Relaxed structures: InAl7P8

In InAl7P8, one P atom in 24 (site 4 of 8) was replaced by Ge or As. All runs used one cell of 48 atoms, in which the atoms and the lattice relaxed.

InAl7P8 (Cm), relaxed in r2SCAN (VASP):
{"group": "Cm", "cell": {"a": 6.764, "b": 3.905, "c": 25.644, "beta": 95.04}, "sites": [["Al", "2a", 0.1231, 0, 0.3694], ["Al", "2a", 0.1256, 0.5, 0.8769], ["Al", "2a", 0.2487, 0.5, 0.2462], ["Al", "2a", 0.2513, 0, 0.7538], ["Al", "2a", 0.3744, 0, 0.1231], ["Al", "2a", 0.377, 0.5, 0.6309], ["Al", "2a", 0.5, 0.5, 0.9999], ["In", "2a", 0.4996, 0, 0.4991], ["P", "2a", 0.0922, 0, 0.2765], ["P", "2a", 0.0947, 0.5, 0.7841], ["P", "2a", 0.2178, 0.5, 0.1534], ["P", "2a", 0.2203, 0, 0.661], ["P", "2a", 0.3434, 0, 0.0303], ["P", "2a", 0.3463, 0.5, 0.5389], ["P", "2a", 0.4664, 0, 0.3993], ["P", "2a", 0.4691, 0.5, 0.9072]]}

InAl7P8 (Cm), relaxed in PBEsol (GPAW):
{"group": "Cm", "cell": {"a": 6.765, "b": 3.906, "c": 25.63, "beta": 95.04}, "sites": [["Al", "2a", 0.1231, 0, 0.3695], ["Al", "2a", 0.1256, 0.5, 0.8768], ["Al", "2a", 0.2488, 0.5, 0.2464], ["Al", "2a", 0.2512, 0, 0.7535], ["Al", "2a", 0.3744, 0, 0.1232], ["Al", "2a", 0.3767, 0.5, 0.6302], ["Al", "2a", 0.5, 0.5, 0], ["In", "2a", 0.0004, 0.5, 0.501], ["P", "2a", 0.0309, 0, 0.0929], ["P", "2a", 0.0334, 0.5, 0.6003], ["P", "2a", 0.1539, 0, 0.4616], ["P", "2a", 0.1565, 0.5, 0.9696], ["P", "2a", 0.2798, 0.5, 0.3393], ["P", "2a", 0.2822, 0, 0.8464], ["P", "2a", 0.4054, 0, 0.2161], ["P", "2a", 0.4077, 0.5, 0.7232]]}

Ge substituting for P (site 4 of 8) in InAl7P8 (Cm), 1 in 24, relaxed in r2SCAN (VASP):
48
Lattice="5.8539 -3.3797 -0.0009 5.8544 3.3806 -0.0004 -1.9542 1.1283 25.6999" pbc="T T T"
P 1.952 -1.127 0.771
P 5.855 -1.126 0.77
P 3.904 2.253 0.763
Al 1.952 -1.127 3.145
Al 5.855 -1.127 3.145
Al 3.904 2.253 3.134
P 1.957 1.129 3.914
P 5.851 1.129 3.914
P 9.758 1.122 3.913
Al 1.96 1.13 6.288
Al 5.848 1.131 6.289
Al 9.759 1.118 6.287
P 0.017 0.008 7.062
P 3.904 -0.018 7.062
P 7.793 0.008 7.062
Al 0.036 0.024 9.439
Al 3.9 -0.043 9.439
Al 7.766 0.023 9.439
Ge 3.905 2.253 10.247
P 5.854 -1.125 10.258
P 7.805 2.253 10.258
In 1.948 -1.125 12.808
In 5.851 -1.125 12.808
In 3.898 2.257 12.8
P 3.9 -2.248 13.905
P 1.946 1.127 13.905
P 5.854 1.127 13.904
Al 3.899 -2.241 16.259
Al 1.939 1.124 16.259
Al 5.858 1.125 16.258
P 3.899 0.009 17.031
P 7.807 0 17.03
P 5.845 3.379 17.031
Al 3.899 0.005 19.405
Al 7.804 0.002 19.403
Al 5.849 3.381 19.405
P 1.948 -1.125 20.175
P 5.851 -1.124 20.175
P 3.899 2.256 20.181
Al 1.949 -1.125 22.549
Al 5.852 -1.125 22.548
Al 3.9 2.256 22.553
P 3.901 -2.251 23.322
P 1.948 1.127 23.323
P 5.852 1.129 23.322
Al -1.953 1.129 25.696
Al 1.949 1.127 25.696
Al 5.851 1.129 25.695

Ge substituting for P (site 4 of 8) in InAl7P8 (Cm), 1 in 24, relaxed in PBEsol (GPAW):
48
Lattice="5.8549 -3.3803 -0.0003 5.8553 3.381 -0.0001 -1.9525 1.1273 25.6899" pbc="T T T"
Al 7.806 0.001 -0.003
P 1.952 -1.127 0.773
P 5.855 -1.126 0.773
P 3.904 2.253 0.761
Al 1.952 -1.127 3.149
Al 5.856 -1.127 3.149
Al 3.905 2.253 3.134
P 1.958 1.13 3.915
P 5.851 1.13 3.917
P 9.759 1.121 3.915
Al 1.962 1.131 6.292
Al 5.848 1.131 6.293
Al 9.76 1.117 6.291
P 0.018 0.009 7.065
P 3.905 -0.02 7.065
P 7.793 0.008 7.066
Al 0.043 0.026 9.444
Al 3.902 -0.05 9.444
Al 7.764 0.025 9.445
Ge 3.906 2.253 10.249
P 5.856 -1.126 10.268
P 7.807 2.253 10.268
In 1.95 -1.126 12.805
In 5.854 -1.126 12.805
In 3.901 2.256 12.796
P 3.902 -2.25 13.887
P 1.948 1.127 13.887
P 5.855 1.127 13.886
Al 3.901 -2.241 16.244
Al 1.94 1.122 16.245
Al 5.863 1.123 16.244
P 3.902 0.009 17.017
P 7.812 -0.002 17.016
P 5.847 3.378 17.017
Al 3.902 0.004 19.393
Al 7.807 0 19.392
Al 5.851 3.38 19.393
P 1.95 -1.126 20.163
P 5.854 -1.126 20.163
P 3.902 2.255 20.17
Al 1.951 -1.127 22.538
Al 5.854 -1.126 22.538
Al 3.902 2.255 22.544
P 3.903 -2.252 23.312
P 1.95 1.126 23.312
P 5.854 1.128 23.312
Al -1.951 1.129 25.687
Al 1.951 1.125 25.687

As substituting for P (site 4 of 8) in InAl7P8 (Cm), 1 in 24, relaxed in r2SCAN (VASP):
48
Lattice="5.8667 -3.3872 0.0004 5.8669 3.3873 0.0002 -1.9543 1.1283 25.5796" pbc="T T T"
P 1.956 -1.129 0.768
P 5.867 -1.129 0.769
P 3.911 2.258 0.765
Al 1.956 -1.129 3.139
Al 5.867 -1.129 3.139
Al 3.911 2.258 3.134
P 1.958 1.13 3.91
P 5.865 1.13 3.91
P 9.778 1.127 3.91
Al 1.958 1.13 6.28
Al 5.866 1.13 6.28
Al 9.778 1.127 6.28
P 0.006 0.003 7.053
P 3.912 -0.006 7.053
P 7.818 0.003 7.054
Al 3.912 -0.052 9.425
Al 0.046 0.026 9.425
Al 7.778 0.026 9.425
P 1.956 -1.129 10.215
P 5.867 -1.129 10.216
As 3.912 2.258 10.222
In 1.956 -1.129 12.77
In 5.867 -1.129 12.771
In 3.912 2.258 12.834
P 3.912 -2.244 13.805
P 1.943 1.121 13.805
P 5.88 1.122 13.805
Al 3.912 -2.252 16.155
Al 1.951 1.125 16.155
Al 5.873 1.125 16.155
P 3.912 0.004 16.922
P 7.827 -0.002 16.922
P 5.864 3.385 16.922
Al 3.912 0.001 19.293
Al 7.824 -0.001 19.293
Al 5.867 3.386 19.293
P 1.957 -1.13 20.063
P 5.868 -1.129 20.064
P 3.912 2.258 20.067
Al 1.957 -1.13 22.433
Al 5.868 -1.13 22.433
Al 3.912 2.258 22.435
P 3.913 -2.258 23.206
P 1.957 1.128 23.205
P 5.868 1.128 23.206
Al -1.954 1.129 25.575
Al 1.957 1.128 25.575
Al 5.868 1.129 25.575

As substituting for P (site 4 of 8) in InAl7P8 (Cm), 1 in 24, relaxed in PBEsol (GPAW):
48
Lattice="5.8679 -3.3878 0.0007 5.8681 3.3882 0.0004 -1.9537 1.128 25.5653" pbc="T T T"
P 1.956 -1.129 0.77
P 5.868 -1.129 0.77
P 3.912 2.259 0.766
Al 1.956 -1.13 3.142
Al 5.868 -1.129 3.143
Al 3.912 2.259 3.137
P 1.958 1.13 3.912
P 5.866 1.131 3.912
P 9.78 1.127 3.912
Al 1.959 1.13 6.283
Al 5.867 1.13 6.284
Al 9.781 1.127 6.284
P 0.006 0.003 7.055
P 3.913 -0.006 7.055
P 7.82 0.003 7.056
Al 3.913 -0.055 9.428
Al 0.048 0.027 9.428
Al 7.778 0.027 9.428
P 1.957 -1.13 10.223
P 5.869 -1.13 10.223
As 3.913 2.258 10.226
In 1.957 -1.13 12.762
In 5.869 -1.13 12.763
In 3.913 2.258 12.827
P 3.913 -2.244 13.785
P 1.944 1.121 13.785
P 5.882 1.121 13.785
Al 3.913 -2.252 16.138
Al 1.951 1.125 16.138
Al 5.875 1.125 16.138
P 3.913 0.004 16.904
P 7.83 -0.003 16.904
P 5.865 3.385 16.904
Al 3.914 0.001 19.276
Al 7.827 -0.001 19.277
Al 5.868 3.387 19.276
P 1.958 -1.13 20.047
P 5.87 -1.13 20.047
P 3.914 2.258 20.051
Al 1.958 -1.131 22.419
Al 5.87 -1.13 22.419
Al 3.914 2.258 22.422
P 3.914 -2.259 23.191
P 1.958 1.128 23.191
P 5.87 1.128 23.191
Al -1.953 1.129 25.562
Al 1.958 1.127 25.563
Al 5.87 1.128 25.563
